Sr2Fe2BiAsN (Cm)

This crystal was built from Sr2Fe2As2N (C2/m) by making a 1 + 1 superlattice of As and Bi (001) planes (on the ordered crystal's own axes).

PBEsol: plane-wave DFT (VASP), gave the structure
HSE06: hybrid DFT (our DFT code), at the PBEsol geometry
PET-OMat-S: machine-learned potential, relaxed for itself
r2SCAN: meta-GGA DFT (our DFT code), relaxed for itself

Computing times, on virtual CPUs of a shared AMD EPYC server
Method | k-points | One run
PBEsol (VASP) | 9×9×9 | not given
MGGAC (VASP) | 9×9×9 | not given
r2SCAN (our DFT code) | 9×9×9 | 2.3 min on 1 CPU
HSE06 (our DFT code) | 7×7×7 | 2.5 min on 6 CPUs
PET-OMat-S | n/a | under 1 s on 1 CPU
PBEsol+DMFT (w2dynamics) | 10×10×10 | not given
One run is the wall time to compute the 7-atom cell from scratch, at fixed geometry with those k-points, plus any analysis of its bands, orbitals and charges, which differs between methods. DMFT's k-points and times are for primitive cells, which can have fewer atoms, and one run covers its bands and all the iterations of its loop.

The properties listed below are for a state without spin. A further run found that under PBEsol a magnetic state lies lower, so the missing moment comes from the set-up and isn't that functional's prediction. Bulk Sr2Fe2BiAsN (1 + 1 superlattice) was computed without spin, since parallel spins gain little or nothing in it. At its relaxed geometry under PBEsol, an antiparallel start keeps its moments and ends about 30 meV per magnetic atom lower, so the moment, gap and stability given are not the ground state's. HSE06 tends to make a metal's bands too wide and its moments too large, so a GGA is often nearer to measurement. The density of states is a broadened average over interpolated bands, and can be 20% or more from the value at the Fermi level itself.

The crystal is monoclinic (Cm). Its primitive cell in extended XYZ format, in Å:
7
Lattice="4.046 0 0 -2.023 5.6583 0.0317 2.023 -1.5313 6.014" pbc="T T T"
N 2.023 5.64 0.099
Fe 2.023 3.942 0.482
Fe 2.023 0.156 5.768
Bi 4.046 0.971 4.347
As 0 3.211 1.521
Sr 2.023 3.527 4.262
Sr 2.023 0.592 1.689

At 0 K, r2SCAN finds no imaginary vibration at the zone centre.

Property | Method and value
Formation energy (eV/atom) | PBEsol gives −0.576, PET-OMat-S gives −0.515, r2SCAN gives −0.437
Volume per atom (Å³) | PBEsol gives 19.70, PET-OMat-S gives 21.01, r2SCAN gives 20.38
Bulk modulus (GPa) | PET-OMat-S gives 54, r2SCAN gives 61
Density of states within 0.4 eV of E_F (states/eV per atom) | PBEsol gives 0.70, HSE06 gives 0.44, r2SCAN gives 0.68
Shear modulus (GPa) | PET-OMat-S gives 28, r2SCAN gives 33
Debye temperature from elasticity (K) | PET-OMat-S gives 249, r2SCAN gives 268

It has no band gap in PBEsol, and the states at the Fermi level are mainly Fe d. It has none in HSE06 either. Dynamical mean-field theory (PBEsol+DMFT in w2dynamics; U = 7.2 eV and J = 0.82 eV on Fe d; a static U of 2 eV on As p and 6 eV on N p) describes the paramagnet at 600 K. Such results depend on U and J, and some true Mott insulators stay metals. The paramagnet is a Fermi liquid. It has a mass enhancement of 1.8 and unscreened d moments of up to 0.8 μB.